EuNiAl4 (P21/m)

The starting structure is that of TmNiAl4 (Cmcm), with Tm replaced by Eu.

VASP relaxed the atoms and the lattice in PBE+U, with PBE PAW potentials (Al, Ni_pv, Eu), a 520 eV cutoff, Gaussian smearing of 0.1 eV, U = 6 eV on Eu f and 4×3×3 k-points along the computed cell's own vectors. The spins are collinear and spin–orbit coupling is left out, so no moment has an orbital part. An atom's moment is the part within a sphere round it, so the atoms' moments needn't add up to the cell's. In a test, a search of spin orders like the one below ended with antiparallel spins for three in four known antiferromagnets, and with parallel ones for seven in eight ferromagnets.

Computing times, on virtual CPUs of a shared server
Method | k-points | Work | Runs | Total CPU time
PBE+U (VASP) | 4×3×3 | 1 cell of 24 atoms, relaxed | 7 | 26 h
A total includes any relaxation, mostly from another method's geometry, and further runs for band edges, spin states, other properties or references, whose cells and meshes can differ.

The relaxed crystal lies within 0.1 Å of the higher symmetry Cmcm. In a test of crystals so near a higher symmetry, about one in twenty had stopped over 1 meV per atom short of its minimum. The PBE+U formation energy is against the pure elements, each relaxed by the same method, and has no fitted corrections. In a test on known compounds, such values lay typically 0.05 eV per atom from measured enthalpies, and over 0.18 in one case of ten. It doesn't show whether the crystal is stable against other compounds.

The crystal is monoclinic (P21/m). Its 24-atom cell in extended XYZ format, in Å:
24
Lattice="0 0 6.5748 2.102 -7.9685 0 8.3377 -0.0185 0" pbc="T T T"
Al 2.084 -0.005 0
Al 2.084 -0.005 3.287
Al 4.165 -1.242 1.644
Al 2.106 -6.736 4.931
Al 2.092 -3.049 0.342
Al 4.179 -4.929 6.233
Al 4.179 -4.929 3.629
Al 2.092 -3.049 2.946
Al 6.253 -0.014 0
Al 6.253 -0.014 3.287
Al 8.334 -1.251 1.644
Al 6.275 -6.745 4.931
Al 6.261 -3.058 0.342
Al 8.348 -4.938 6.233
Al 8.348 -4.938 3.629
Al 6.261 -3.058 2.946
Ni 4.176 -3.559 1.644
Ni 2.095 -4.418 4.931
Ni 8.345 -3.569 1.644
Ni 6.264 -4.428 4.931
Eu 2.098 -6.105 1.644
Eu 4.173 -1.872 4.931
Eu 6.266 -6.115 1.644
Eu 8.342 -1.882 4.931

Spin moments in μB, in the same order of atoms:
PBE+U: 0.00 0.00 0.00 0.00 0.00 0.00 0.00 0.00 0.00 0.00 0.00 0.00 0.00 0.00 0.00 0.00 −0.01 −0.01 0.01 0.01 6.67 6.67 −6.67 −6.67

Net spin moment of the 24-atom cell: PBE+U gives 0.00 μB
Formation energy: PBE+U gives −0.417 eV/atom
Volume: PBE+U gives 18.19 Å³ per atom

In PBE+U the state given has antiparallel spins that cancel, and no gap or one of under 0.1 eV. Its spins started with sizes of 7 μB on Eu. The cell was doubled to hold this order. The crystal was first relaxed from a start with the spin of Eu opposed to those of the 3d metals, and two other patterns of signs were then tried at that geometry. The lower lay 5 meV per atom of Eu below the first state, so it was relaxed in its turn and is the one given. The first had parallel spins, with a net moment of 28.08 μB for this cell. So small a difference leaves the true order open. The relaxation kept the symmetry of the atoms and their starting spins. Any distortions of under 0.02 Å were then averaged out. The crystal started in the space group Cmcm and ended in P21/m. That change may belong to this one state at 0 K, and need not be seen in a sample.